Relaxed structures: MgCNi3

In MgCNi3, one C atom in 8 was replaced by B, P or S. All runs used one cell of 40 atoms, in which the atoms and the lattice relaxed.

B substituting for C in MgCNi3 (Pm-3m), 1 in 8, relaxed in PBEsol (VASP):
{"group": "Pm-3m", "cell": {"a": 7.561}, "sites": [["B", "1a", 0, 0, 0], ["C", "1b", 0.5, 0.5, 0.5], ["C", "3c", 0, 0.5, 0.5], ["C", "3d", 0, 0, 0.5], ["Mg", "8g", 0.2488, 0.2488, 0.2488], ["Ni", "6e", 0, 0, 0.2544], ["Ni", "6f", 0.2503, 0.5, 0.5], ["Ni", "12h", 0, 0.2505, 0.5]]}

P substituting for C in MgCNi3 (Pm-3m), 1 in 8, relaxed in PBEsol (VASP):
{"group": "R-3m", "cell": {"a": 10.65, "c": 13.593}, "sites": [["C", "3a", 0, 0, 0], ["C", "9d", 0, 0.5, 0.5], ["C", "9e", 0, 0.5, 0], ["Mg", "6c", 0, 0, 0.2281], ["Mg", "18h", 0.0091, 0.5046, 0.2476], ["Ni", "18h", 0.0783, 0.1567, 0.387], ["Ni", "18h", 0.0872, 0.1743, 0.9247], ["Ni", "36i", 0.0034, 0.2555, 0.2443], ["P", "3b", 0, 0, 0.5]]}

S substituting for C in MgCNi3 (Pm-3m), 1 in 8, relaxed in PBEsol (VASP):
{"group": "R3m", "cell": {"a": 10.858, "c": 12.993}, "sites": [["C", "3a", 0, 0, 0.751], ["C", "9b", 0.1669, 0.3338, 0.5844], ["C", "9b", 0.174, 0.348, 0.0767], ["Mg", "3a", 0, 0, 0.0095], ["Mg", "3a", 0, 0, 0.5032], ["Mg", "9b", 0.1676, 0.3351, 0.8322], ["Mg", "9b", 0.1709, 0.3417, 0.3377], ["Ni", "9b", 0.0844, 0.1688, 0.6706], ["Ni", "9b", 0.1042, 0.2083, 0.1709], ["Ni", "9b", 0.1598, 0.0799, 0.3321], ["Ni", "9b", 0.1619, 0.081, 0.8388], ["Ni", "18c", 0.0023, 0.2499, 0.998], ["Ni", "18c", 0.0055, 0.2451, 0.4988], ["S", "3a", 0, 0, 0.2132]]}
